Relaxed structures: Y2Ni4AlGe3

A uniaxial stress strained Y2Ni4AlGe3 along [100]. Positive strain is tensile. Indices refer to the conventional cell of the ordered crystal (P-4m2). The atoms and the rest of the lattice relaxed, so that the only stress is the imposed one.

Y2Ni4AlGe3 (P-4m2), -3% uniaxial strain along [100], relaxed in r2SCAN:
{"group": "Pmm2", "cell": {"a": 3.876, "b": 3.997, "c": 10.041}, "sites": [["Al", "1d", 0.5, 0.5, 0.5016], ["Ge", "1a", 0, 0, 0.4985], ["Ge", "1b", 0, 0.5, 0.1301], ["Ge", "1c", 0.5, 0, 0.869], ["Ni", "1a", 0, 0, 0.0021], ["Ni", "1b", 0, 0.5, 0.3632], ["Ni", "1c", 0.5, 0, 0.6363], ["Ni", "1d", 0.5, 0.5, 0.9978], ["Y", "1b", 0, 0.5, 0.7521], ["Y", "1c", 0.5, 0, 0.2491]]}

Y2Ni4AlGe3 (P-4m2), -3% uniaxial strain along [100], relaxed in PBEsol:
{"group": "Pmm2", "cell": {"a": 3.856, "b": 3.975, "c": 9.991}, "sites": [["Al", "1d", 0.5, 0.5, 0.5018], ["Ge", "1a", 0, 0, 0.4982], ["Ge", "1b", 0, 0.5, 0.1306], ["Ge", "1c", 0.5, 0, 0.8687], ["Ni", "1a", 0, 0, 0.0023], ["Ni", "1b", 0, 0.5, 0.3629], ["Ni", "1c", 0.5, 0, 0.6367], ["Ni", "1d", 0.5, 0.5, 0.9976], ["Y", "1b", 0, 0.5, 0.7529], ["Y", "1c", 0.5, 0, 0.2483]]}

Y2Ni4AlGe3 (P-4m2), -1.5% uniaxial strain along [100], relaxed in r2SCAN:
{"group": "Pmm2", "cell": {"a": 3.936, "b": 3.997, "c": 9.946}, "sites": [["Al", "1d", 0.5, 0.5, 0.5009], ["Ge", "1a", 0, 0, 0.4993], ["Ge", "1b", 0, 0.5, 0.1299], ["Ge", "1c", 0.5, 0, 0.8696], ["Ni", "1a", 0, 0, 0.0011], ["Ni", "1b", 0, 0.5, 0.3647], ["Ni", "1c", 0.5, 0, 0.6351], ["Ni", "1d", 0.5, 0.5, 0.9989], ["Y", "1b", 0, 0.5, 0.7522], ["Y", "1c", 0.5, 0, 0.2484]]}

Y2Ni4AlGe3 (P-4m2), -1.5% uniaxial strain along [100], relaxed in PBEsol:
{"group": "Pmm2", "cell": {"a": 3.915, "b": 3.975, "c": 9.892}, "sites": [["Al", "1d", 0.5, 0.5, 0.501], ["Ge", "1a", 0, 0, 0.4991], ["Ge", "1b", 0, 0.5, 0.1303], ["Ge", "1c", 0.5, 0, 0.8693], ["Ni", "1a", 0, 0, 0.0012], ["Ni", "1b", 0, 0.5, 0.3644], ["Ni", "1c", 0.5, 0, 0.6353], ["Ni", "1d", 0.5, 0.5, 0.9988], ["Y", "1b", 0, 0.5, 0.753], ["Y", "1c", 0.5, 0, 0.2476]]}

Y2Ni4AlGe3 (P-4m2), -1.5% uniaxial strain along [100], relaxed in HSE06:
{"group": "Pmm2", "cell": {"a": 3.987, "b": 4.017, "c": 9.796}, "sites": [["Al", "1d", 0.5, 0.5, 0.5005], ["Ge", "1a", 0, 0, 0.4996], ["Ge", "1b", 0, 0.5, 0.1284], ["Ge", "1c", 0.5, 0, 0.8712], ["Ni", "1a", 0, 0, 0.0006], ["Ni", "1b", 0, 0.5, 0.3669], ["Ni", "1c", 0.5, 0, 0.633], ["Ni", "1d", 0.5, 0.5, 0.9994], ["Y", "1b", 0, 0.5, 0.7541], ["Y", "1c", 0.5, 0, 0.2462]]}

Y2Ni4AlGe3 (P-4m2), +1.5% uniaxial strain along [100], relaxed in r2SCAN:
{"group": "Pmm2", "cell": {"a": 3.997, "b": 4.056, "c": 9.772}, "sites": [["Al", "1d", 0.5, 0.5, 0.5009], ["Ge", "1a", 0, 0, 0.4993], ["Ge", "1b", 0, 0.5, 0.1291], ["Ge", "1c", 0.5, 0, 0.8703], ["Ni", "1a", 0, 0, 0.001], ["Ni", "1b", 0, 0.5, 0.3671], ["Ni", "1c", 0.5, 0, 0.6326], ["Ni", "1d", 0.5, 0.5, 0.999], ["Y", "1b", 0, 0.5, 0.7534], ["Y", "1c", 0.5, 0, 0.2472]]}

Y2Ni4AlGe3 (P-4m2), +1.5% uniaxial strain along [100], relaxed in PBEsol:
{"group": "Pmm2", "cell": {"a": 3.975, "b": 4.035, "c": 9.714}, "sites": [["Al", "1d", 0.5, 0.5, 0.501], ["Ge", "1a", 0, 0, 0.4991], ["Ge", "1b", 0, 0.5, 0.1294], ["Ge", "1c", 0.5, 0, 0.8701], ["Ni", "1a", 0, 0, 0.0011], ["Ni", "1b", 0, 0.5, 0.367], ["Ni", "1c", 0.5, 0, 0.6327], ["Ni", "1d", 0.5, 0.5, 0.9989], ["Y", "1b", 0, 0.5, 0.7542], ["Y", "1c", 0.5, 0, 0.2464]]}

Y2Ni4AlGe3 (P-4m2), +1.5% uniaxial strain along [100], relaxed in HSE06:
{"group": "Pmm2", "cell": {"a": 4.052, "b": 4.109, "c": 9.521}, "sites": [["Al", "1d", 0.5, 0.5, 0.5009], ["Ge", "1a", 0, 0, 0.4993], ["Ge", "1b", 0, 0.5, 0.1256], ["Ge", "1c", 0.5, 0, 0.8739], ["Ni", "1a", 0, 0, 0.0012], ["Ni", "1b", 0, 0.5, 0.3701], ["Ni", "1c", 0.5, 0, 0.6297], ["Ni", "1d", 0.5, 0.5, 0.9988], ["Y", "1b", 0, 0.5, 0.7569], ["Y", "1c", 0.5, 0, 0.2435]]}

Y2Ni4AlGe3 (P-4m2), +3% uniaxial strain along [100], relaxed in r2SCAN:
{"group": "Pmm2", "cell": {"a": 4.001, "b": 4.116, "c": 9.681}, "sites": [["Al", "1d", 0.5, 0.5, 0.5017], ["Ge", "1a", 0, 0, 0.4987], ["Ge", "1b", 0, 0.5, 0.1283], ["Ge", "1c", 0.5, 0, 0.8707], ["Ni", "1a", 0, 0, 0.0019], ["Ni", "1b", 0, 0.5, 0.3683], ["Ni", "1c", 0.5, 0, 0.6312], ["Ni", "1d", 0.5, 0.5, 0.9981], ["Y", "1b", 0, 0.5, 0.7545], ["Y", "1c", 0.5, 0, 0.2467]]}

Y2Ni4AlGe3 (P-4m2), +3% uniaxial strain along [100], relaxed in PBEsol:
{"group": "Pmm2", "cell": {"a": 3.98, "b": 4.094, "c": 9.622}, "sites": [["Al", "1d", 0.5, 0.5, 0.502], ["Ge", "1a", 0, 0, 0.4983], ["Ge", "1b", 0, 0.5, 0.1286], ["Ge", "1c", 0.5, 0, 0.8705], ["Ni", "1a", 0, 0, 0.0021], ["Ni", "1b", 0, 0.5, 0.3682], ["Ni", "1c", 0.5, 0, 0.6313], ["Ni", "1d", 0.5, 0.5, 0.9978], ["Y", "1b", 0, 0.5, 0.7553], ["Y", "1c", 0.5, 0, 0.2459]]}

Y2Ni4AlGe3 (P-4m2), +3% uniaxial strain along [100], relaxed in HSE06:
{"group": "Pmm2", "cell": {"a": 4.055, "b": 4.169, "c": 9.441}, "sites": [["Al", "1d", 0.5, 0.5, 0.5018], ["Ge", "1a", 0, 0, 0.4986], ["Ge", "1b", 0, 0.5, 0.1249], ["Ge", "1c", 0.5, 0, 0.8742], ["Ni", "1a", 0, 0, 0.0023], ["Ni", "1b", 0, 0.5, 0.3714], ["Ni", "1c", 0.5, 0, 0.6282], ["Ni", "1d", 0.5, 0.5, 0.9977], ["Y", "1b", 0, 0.5, 0.7578], ["Y", "1c", 0.5, 0, 0.243]]}

Y2Ni4AlGe3 (P-4m2), +3% uniaxial strain along [100], other dimensions held, relaxed in r2SCAN:
{"group": "Pmm2", "cell": {"a": 3.996, "b": 4.116, "c": 9.857}, "sites": [["Al", "1d", 0.5, 0.5, 0.5017], ["Ge", "1a", 0, 0, 0.4987], ["Ge", "1b", 0, 0.5, 0.1285], ["Ge", "1c", 0.5, 0, 0.8704], ["Ni", "1a", 0, 0, 0.0019], ["Ni", "1b", 0, 0.5, 0.3669], ["Ni", "1c", 0.5, 0, 0.6325], ["Ni", "1d", 0.5, 0.5, 0.9981], ["Y", "1b", 0, 0.5, 0.754], ["Y", "1c", 0.5, 0, 0.2473]]}

Y2Ni4AlGe3 (P-4m2), +3% uniaxial strain along [100], other dimensions held, relaxed in PBEsol:
{"group": "Pmm2", "cell": {"a": 3.975, "b": 4.094, "c": 9.8}, "sites": [["Al", "1d", 0.5, 0.5, 0.5019], ["Ge", "1a", 0, 0, 0.4984], ["Ge", "1b", 0, 0.5, 0.1288], ["Ge", "1c", 0.5, 0, 0.8702], ["Ni", "1a", 0, 0, 0.0022], ["Ni", "1b", 0, 0.5, 0.3667], ["Ni", "1c", 0.5, 0, 0.6327], ["Ni", "1d", 0.5, 0.5, 0.9978], ["Y", "1b", 0, 0.5, 0.755], ["Y", "1c", 0.5, 0, 0.2464]]}

Y2Ni4AlGe3 (P-4m2), +3% uniaxial strain along [100], other dimensions held, relaxed in HSE06:
{"group": "Pmm2", "cell": {"a": 4.048, "b": 4.169, "c": 9.613}, "sites": [["Al", "1d", 0.5, 0.5, 0.502], ["Ge", "1a", 0, 0, 0.4986], ["Ge", "1b", 0, 0.5, 0.1248], ["Ge", "1c", 0.5, 0, 0.874], ["Ni", "1a", 0, 0, 0.0024], ["Ni", "1b", 0, 0.5, 0.3697], ["Ni", "1c", 0.5, 0, 0.6298], ["Ni", "1d", 0.5, 0.5, 0.9977], ["Y", "1b", 0, 0.5, 0.7575], ["Y", "1c", 0.5, 0, 0.2435]]}
